Relaxed structures: CaCo2As2

Films of CaCo2As2 with (100) faces were cut to different thicknesses. Each has the bulk's composition, and bare surfaces. Indices refer to the conventional cell of the ordered crystal (I4/mmm). The in-plane lattice was held at the bulk's, and all atoms relaxed.

CaCo2As2 (I4/mmm), spin-polarized, relaxed in PBE (VASP):
{"group": "I4/mmm", "cell": {"a": 4.017, "c": 10.264}, "sites": [["As", "4e", 0, 0, 0.365], ["Ca", "2a", 0, 0, 0], ["Co", "4d", 0, 0.5, 0.25]]}

The (100) surface of CaCo2As2 (I4/mmm), 4.0 Å film, spin-polarized, relaxed in PBE (VASP):
10
Lattice="10.2641 0 0 0 4.0168 0 0 0 15.0084" pbc="T T F"
As 2.332 2.008 5.919
As 7.933 2.008 5.919
Co 2.654 0 6.794
Co 7.61 0 6.794
Ca 5.132 2.008 7.373
Ca 0 0 7.636
Co 2.478 2.008 8.214
Co 7.786 2.008 8.214
As 2.8 0 9.09
As 7.464 0 9.09

The (100) surface of CaCo2As2 (I4/mmm), 6.0 Å film, spin-polarized, relaxed in PBE (VASP):
15
Lattice="10.2641 0 0 0 4.0168 0 0 0 17.0168" pbc="T T F"
As 1.711 2.008 6.292
As 8.553 2.008 6.292
Ca 5.132 2.008 6.401
Co 2.526 0 6.724
Co 7.739 0 6.724
Ca 0 0 8.508
As 3.817 0 8.508
As 6.447 0 8.508
Co 2.648 2.008 8.508
Co 7.616 2.008 8.508
Co 2.526 0 10.293
Co 7.739 0 10.293
Ca 5.132 2.008 10.616
As 1.711 2.008 10.725
As 8.553 2.008 10.725

The (100) surface of CaCo2As2 (I4/mmm), 8.0 Å film, spin-polarized, relaxed in PBE (VASP):
20
Lattice="10.2641 0 0 0 4.0168 0 0 0 19.0252" pbc="T T F"
As 1.97 2.008 6.193
As 8.294 2.008 6.193
Ca 5.132 2.008 6.438
Co 2.75 0 6.781
Co 7.514 0 6.781
Ca 0 0 7.916
Co 2.687 2.008 8.499
Co 7.577 2.008 8.499
As 3.834 0 8.728
As 6.431 0 8.728
As 1.298 2.008 10.297
As 8.966 2.008 10.297
Co 2.445 0 10.526
Co 7.819 0 10.526
Ca 5.132 2.008 11.109
Co 2.382 2.008 12.245
Co 7.882 2.008 12.245
Ca 0 0 12.588
As 3.162 0 12.832
As 7.102 0 12.832
